DyNi2Ga3 (P6/mmm)

The starting structure is Materials Project mp-542992.

Method
VASP relaxed the atoms and the lattice in PBE, with PBE PAW potentials (Ni_pv, Ga_d, Dy_3), a 520 eV cutoff, Gaussian smearing of 0.1 eV and 4×4×7 k-points along the computed cell's own vectors. The spins are collinear and spin–orbit coupling is left out, so no moment has an orbital part. An atom's moment is the part within a sphere round it, so the atoms' moments needn't add up to the cell's.

Computing times, on virtual CPUs of a shared server
Method | k-points | Work | Runs | Total CPU time
PBE (VASP) | 4×4×7 | 1 cell of 18 atoms, relaxed | 4 | 4.5 h
A total includes any relaxation, mostly from another method's geometry, and further runs for band edges, spin states, other properties or references, whose cells and meshes can differ.

The 4f electrons of Dy are frozen in the core, as in Dy³⁺, so no computed moment includes theirs. By Hund's rules the free ion has 10 μB, from spin and orbit together, and a crystal's field can lower that. The PBE formation energy is against the pure elements, each relaxed by the same method, and has no fitted corrections. In a test on known compounds, such values lay typically 0.05 eV per atom from measured enthalpies, and over 0.18 in one case of ten. It doesn't show whether the crystal is stable against other compounds.

Structure
The crystal is hexagonal (P6/mmm). Its 18-atom cell in JSON:
{"lattice_angstrom": [[9.0012, 0.0, 0.0], [-4.5006, 7.7953, 0.0], [0.0, 0.0, 4.0644]], "species": ["Ni", "Ni", "Ni", "Ni", "Ni", "Ni", "Ga", "Ga", "Ga", "Ga", "Ga", "Ga", "Ga", "Ga", "Ga", "Dy", "Dy", "Dy"], "fractional": [[0.1835, 0.3669, 0.5], [0.8165, 0.1835, 0.5], [0.3669, 0.1835, 0.5], [0.6331, 0.8165, 0.5], [0.1835, 0.8165, 0.5], [0.8165, 0.6331, 0.5], [0.2925, 0.0, 0.0], [0.2925, 0.2925, 0.0], [0.0, 0.7075, 0.0], [0.0, 0.2925, 0.0], [0.7075, 0.7075, 0.0], [0.7075, 0.0, 0.0], [0.5, 0.0, 0.5], [0.5, 0.5, 0.5], [0.0, 0.5, 0.5], [0.3333, 0.6667, 0.0], [0.6667, 0.3333, 0.0], [0.0, 0.0, 0.5]]}

Spin moments in μB, without the 4f electrons of Dy, in the same order of atoms:
PBE: 0.00 0.00 0.00 0.00 0.00 0.00 0.00 0.00 0.00 0.00 0.00 0.00 0.00 0.00 0.00 0.00 0.00 0.00

Results
Net spin moment of the 18-atom cell, without the 4f electrons of Dy: PBE gives 0.00 μB
Formation energy: PBE gives −0.562 eV/atom
Volume: PBE gives 15.84 Å³ per atom

In PBE the state given has no atom with a moment of 0.1 μB or more, and no gap or one of under 0.1 eV. Its spins started with sizes of 1.5 μB on Ni. The crystal was first relaxed from a start with parallel spins, and two other patterns of signs were then tried at that geometry. Both ended with much the same moments as the first. An order that wasn't tried may lie lower. The relaxation kept the symmetry of the atoms and their starting spins. Any distortions of under 0.02 Å were then averaged out.